Relaxed structures: Si2CO6

Hydrostatic pressure was applied to Si2CO6. The atoms and the lattice relaxed at each pressure.

Si2CO6 (C2), at 2 GPa, relaxed in LDA (VASP):
{"group": "C2", "cell": {"a": 7.41, "b": 4.761, "c": 5.013, "beta": 91.16}, "sites": [["C", "2a", 0, 0.5266, 0], ["O", "4c", 0.0327, 0.3599, 0.781], ["O", "4c", 0.1476, 0.6941, 0.0533], ["O", "4c", 0.1825, 0.9475, 0.526], ["Si", "4c", 0.2254, 0.2352, 0.6798]]}

Si2CO6 (C2), at 4 GPa, relaxed in LDA (VASP):
{"group": "C2", "cell": {"a": 7.358, "b": 4.718, "c": 4.989, "beta": 91.04}, "sites": [["C", "2a", 0, 0.5297, 0], ["O", "4c", 0.0305, 0.3615, 0.7792], ["O", "4c", 0.1489, 0.6981, 0.0504], ["O", "4c", 0.1807, 0.9419, 0.5295], ["Si", "4c", 0.2245, 0.2336, 0.6801]]}

Si2CO6 (C2), at 6 GPa, relaxed in LDA (VASP):
{"group": "C2", "cell": {"a": 7.308, "b": 4.677, "c": 4.969, "beta": 90.9}, "sites": [["C", "2a", 0, 0.5326, 0], ["O", "4c", 0.0285, 0.3631, 0.7777], ["O", "4c", 0.1501, 0.7019, 0.0478], ["O", "4c", 0.179, 0.9367, 0.5326], ["Si", "4c", 0.2237, 0.232, 0.6804]]}

Si2CO6 (C2), at 8 GPa, relaxed in LDA (VASP):
{"group": "C2", "cell": {"a": 7.265, "b": 4.636, "c": 4.952, "beta": 90.78}, "sites": [["C", "2a", 0, 0.5353, 0], ["O", "4c", 0.0269, 0.3643, 0.7765], ["O", "4c", 0.1511, 0.7056, 0.0457], ["O", "4c", 0.1775, 0.9319, 0.5352], ["Si", "4c", 0.223, 0.2305, 0.6808]]}
